Computed properties of Hf2V3Mo2 (R-3m)

This crystal was derived from Ti2V3Mo2 (R-3m) by replacing Ti by Hf.

We optimised the atoms and lattice with plane-wave r2SCAN in our DFT code, keeping the symmetry. For comparison we relaxed it with the hybrid HSE06 (our DFT code), PBEsol (our DFT code) and the machine-learned potential MACE-MPA-0.

Computing times, on virtual CPUs of a shared AMD EPYC server
Method | k-points | One run
r2SCAN (our DFT code) | 9×9×6 | 1.7 min on 1 CPU
r2SCAN (VASP) | 9×9×6 | not given
PBEsol (our DFT code) | 9×9×6 | 63 s on 1 CPU
r2SCAN+SOC (our DFT code) | 9×9×6 | 2.7 min on 2 CPUs
HSE06 (our DFT code) | 7×7×5 | 64 s on 4 CPUs
MACE-MPA-0 | n/a | under 1 s on 1 CPU
One run is the wall time to compute the 7-atom cell from scratch, at fixed geometry with those k-points, plus any analysis of its bands, orbitals and charges, which differs between methods.

HSE06 tends to make a metal's bands too wide and its moments too large, so a GGA is often nearer to measurement. The density of states is a broadened average over interpolated bands, and can be 20% or more from the value at the Fermi level itself. A review of the runs doubts the volume per atom, density of states and formation energy from HSE06 (our DFT code), as this method may have relaxed the cell to another structure than the given one.

The crystal is trigonal, R-3m (No. 166, hexagonal axes), with a = 4.466 Å, c = 19.566 Å. Its sites are Hf 6c (0, 0, 0.4224); V 3a (0, 0, 0), 6c (0, 0, 0.2883); Mo 6c (0, 0, 0.1455).

At 0 K, PBEsol finds no imaginary vibration at the zone centre. In r2SCAN it is unstable against its elements.

Property | Method and value
Formation energy (eV/atom) | r2SCAN gives 0.098, HSE06 gives 0.125, PBEsol gives 0.084, MACE-MPA-0 gives 0.076
Volume per atom (Å³) | r2SCAN gives 16.09, HSE06 gives 16.32, PBEsol gives 15.69, MACE-MPA-0 gives 16.41
Bulk modulus (GPa) | PBEsol gives 179, MACE-MPA-0 gives 149
Density of states at E_F (states/eV per atom) | r2SCAN gives 1.31, HSE06 gives 0.59, PBEsol gives 1.39
Shear modulus (GPa) | PBEsol gives 42, MACE-MPA-0 gives 29
Debye temperature from elasticity (K) | PBEsol gives 267, MACE-MPA-0 gives 224
Highest phonon at Γ (cm⁻¹) | PBEsol gives 225, MACE-MPA-0 gives 211

It has no band gap in r2SCAN. It has none in HSE06 either. The hybrid HSE12s in our DFT code has no result, as its relaxation didn't settle in 14 steps.